Relaxed structures: MgZn5O6

One point defect at a time was put into MgZn5O6: Zn vacancy (site 2 of 5); F interstitial. The perfect cell has 24 atoms. Its lattice was held, and the atoms relaxed.

MgZn5O6 (Pm), relaxed in r2SCAN:
{"group": "Pm", "cell": {"a": 5.569, "b": 3.226, "c": 7.882, "beta": 90.13}, "sites": [["Mg", "1b", 0.1653, 0.5, 0.3327], ["O", "1a", 0.0023, 0, 0.2509], ["O", "1a", 0.3333, 0, 0.9172], ["O", "1a", 0.6665, 0, 0.583], ["O", "1b", 0.1668, 0.5, 0.5819], ["O", "1b", 0.4982, 0.5, 0.2506], ["O", "1b", 0.8336, 0.5, 0.9167], ["Zn", "1a", 0.3324, 0, 0.6674], ["Zn", "1a", 0.6681, 0, 0.3316], ["Zn", "1a", 0.9991, 0, 0.0009], ["Zn", "1b", 0.5006, 0.5, 0.0005], ["Zn", "1b", 0.8338, 0.5, 0.6666]]}

MgZn5O6 (Pm), relaxed in PBEsol:
{"group": "Pm", "cell": {"a": 5.564, "b": 3.226, "c": 7.877, "beta": 90.17}, "sites": [["Mg", "1b", 0.1651, 0.5, 0.3327], ["O", "1a", 0.0016, 0, 0.2504], ["O", "1a", 0.3335, 0, 0.9175], ["O", "1a", 0.6664, 0, 0.5829], ["O", "1b", 0.1669, 0.5, 0.5828], ["O", "1b", 0.4991, 0.5, 0.2505], ["O", "1b", 0.8336, 0.5, 0.9165], ["Zn", "1a", 0.3324, 0, 0.6678], ["Zn", "1a", 0.6681, 0, 0.3314], ["Zn", "1a", 0.9989, 0, 0.0007], ["Zn", "1b", 0.5008, 0.5, 0.0005], ["Zn", "1b", 0.8336, 0.5, 0.6665]]}

A neutral Zn vacancy (site 2 of 5) in MgZn5O6 (Pm), 24-atom cell, spin-polarized, relaxed in r2SCAN:
23
Lattice="-5.5687 3.2255 0.0065 5.5687 3.2255 -0.0065 0.0093 3.2255 -7.8819" pbc="T T T"
Zn -2.763 4.838 -7.852
Zn -0.013 6.45 -7.868
Zn 5.555 6.452 -7.875
O 0.022 3.222 -5.911
O -2.769 4.838 -5.891
O 0.022 6.454 -5.911
O 2.808 4.838 -5.723
Mg 0.93 4.838 -5.307
Zn 3.73 6.437 -5.285
Zn -1.838 6.465 -5.279
Mg 0.936 8.064 -5.265
O -1.85 3.233 -3.273
O -4.634 4.838 -3.286
O 0.923 4.838 -3.335
O -1.85 6.443 -3.273
Zn 1.852 3.234 -2.625
Zn -0.918 4.838 -2.622
Zn 4.643 4.838 -2.635
Zn 1.852 6.442 -2.625
O -0.93 1.613 -0.65
O -3.799 3.081 -0.694
O 1.77 3.37 -0.701
O -0.788 4.838 -0.706

A neutral Zn vacancy (site 2 of 5) in MgZn5O6 (Pm), 24-atom cell, spin-polarized, relaxed in PBEsol:
23
Lattice="-5.5638 3.2259 0.0084 5.5638 3.2259 -0.0084 0.0118 3.2259 -7.8768" pbc="T T T"
Zn -2.772 4.839 -7.863
O 0.017 3.223 -5.918
O -2.756 4.839 -5.896
O 0.017 6.455 -5.918
O 2.811 4.839 -5.7
Mg 0.926 4.839 -5.307
Zn 3.729 6.439 -5.287
Zn -1.835 6.465 -5.279
Mg 0.936 8.065 -5.268
O -1.846 3.237 -3.271
O -4.627 4.839 -3.279
O 0.925 4.839 -3.323
O -1.846 6.441 -3.271
Zn 1.852 3.233 -2.605
Zn -0.915 4.839 -2.605
Zn 4.639 4.839 -2.637
Zn 1.852 6.445 -2.605
O -0.931 1.613 -0.654
O -3.785 3.1 -0.685
O 1.779 3.351 -0.693
O -0.805 4.839 -0.701
Zn -0.017 3.235 -0.003
Zn 5.547 3.217 -0.011

A neutral F interstitial in MgZn5O6 (Pm), 24-atom cell, relaxed in r2SCAN:
25
Lattice="-5.5687 3.2255 0.0065 5.5687 3.2255 -0.0065 0.0093 3.2255 -7.8819" pbc="T T T"
Zn 0.011 3.226 -7.815
O 2.835 4.766 -6.006
O -2.734 4.91 -6
O -0.085 6.451 -6.031
O 0.046 3.226 -5.86
Zn -1.825 3.226 -5.269
Zn -1.845 6.451 -5.292
Mg 0.954 4.892 -5.248
Mg 0.954 8.011 -5.248
F 1.842 6.451 -4.614
O -1.863 6.451 -3.296
O -1.775 3.226 -3.181
O 0.884 4.76 -3.195
O -4.685 4.917 -3.189
Zn 1.857 3.226 -2.597
Zn 4.636 4.825 -2.615
Zn -0.933 4.852 -2.608
Zn 1.845 6.451 -2.619
O -0.925 1.578 -0.657
O -3.731 3.226 -0.666
O -0.925 4.873 -0.657
O 1.864 3.226 -0.638
Zn -0.028 3.226 -0.056
Zn -2.778 1.626 -0.024
Zn -2.778 4.825 -0.024

A neutral F interstitial in MgZn5O6 (Pm), 24-atom cell, relaxed in PBEsol:
25
Lattice="-5.5638 3.2259 0.0084 5.5638 3.2259 -0.0084 0.0118 3.2259 -7.8768" pbc="T T T"
Zn 0.011 3.226 -7.817
O 2.837 4.77 -6
O -2.727 4.907 -5.991
O -0.086 6.452 -6.031
O 0.044 3.226 -5.865
Zn -1.817 3.226 -5.267
Zn -1.843 6.452 -5.287
Mg 0.949 4.887 -5.248
Mg 0.949 8.016 -5.248
F 1.837 6.452 -4.611
O -1.859 6.452 -3.294
O -1.773 3.226 -3.185
O 0.888 4.762 -3.189
O -4.676 4.916 -3.181
Zn -3.717 3.226 -2.6
Zn 1.858 3.226 -2.593
Zn 4.633 4.826 -2.618
Zn -0.931 4.852 -2.609
O -0.924 1.579 -0.659
O -3.725 3.226 -0.658
O -0.924 4.873 -0.659
O 1.864 3.226 -0.635
Zn -0.029 3.226 -0.058
Zn -2.774 1.624 -0.019
Zn -2.774 4.827 -0.019
